Computed properties of MoRe2B4 (Immm)

This crystal was built from MoMn2B4 (Immm) by replacing Mn by Re.

Structure relaxed by r2SCAN in the program VASP. Relaxed separately: PBEsol (GPAW) and the machine-learned potential PET-OMat-S.

Computing times, on virtual CPUs of a shared AMD EPYC server
Method | k-points | One run
r2SCAN (VASP) | 13×13×13 | not given
r2SCAN (GPAW) | 13×13×13 | 25 min on 8 CPUs
PBEsol (GPAW) | 13×13×13 | 7.1 min on 8 CPUs
SCAN+rVV10 (VASP) | 13×13×13 | not given
PET-OMat-S | n/a | under 1 s on 1 CPU
PBEsol+DMFT (w2dynamics) | 12×12×12 | not given
One run is the wall time to compute the 7-atom cell from scratch, at fixed geometry with those k-points, plus any analysis of its bands, orbitals and charges, which differs between methods. DMFT's k-points and times are for primitive cells, which can have fewer atoms, and one run covers its bands and all the iterations of its loop.

A machine-learned potential finds that this structure, once disturbed, distorts and gains at least 19 meV per atom. The density of states is a broadened average over interpolated bands, and can be 20% or more from the value at the Fermi level itself.

The crystal is orthorhombic (Immm). Its primitive cell in fractional coordinates:
a, b, c = 2.953, 3.431, 6.956 Å; α, β, γ = 104.28°, 102.26°, 90°
B 0.5689 0.5689 0.1378
B 0.4311 0.4311 0.8622
B 0.1457 0.6457 0.2913
B 0.8543 0.3543 0.7087
Re 0.3184 0.8184 0.6368
Re 0.6816 0.1816 0.3632
Mo 0 0 0

At 0 K, PET-OMat-S finds it unstable, with imaginary vibration at the zone centre (down to 133i cm⁻¹).

Property | Method and value
Formation energy (eV/atom) | r2SCAN gives −0.188, PBEsol gives −0.250, PET-OMat-S gives −0.185
Volume per atom (Å³) | r2SCAN gives 9.52, PBEsol gives 9.39, PET-OMat-S gives 9.59
Bulk modulus (GPa) | PET-OMat-S gives 325
Density of states at E_F (states/eV per atom) | r2SCAN gives 0.47, PBEsol gives 0.54

It has no band gap in r2SCAN, and the states at the Fermi level are mainly Re d and Mo d. Dynamical mean-field theory (PBEsol+DMFT in w2dynamics; U = 3.2 eV and J = 0.53 eV on Mo d) describes the paramagnet at 600 K. Such results depend on U and J. The paramagnet is a Fermi liquid. It has a mass enhancement of 1.0 and no large unscreened d moment.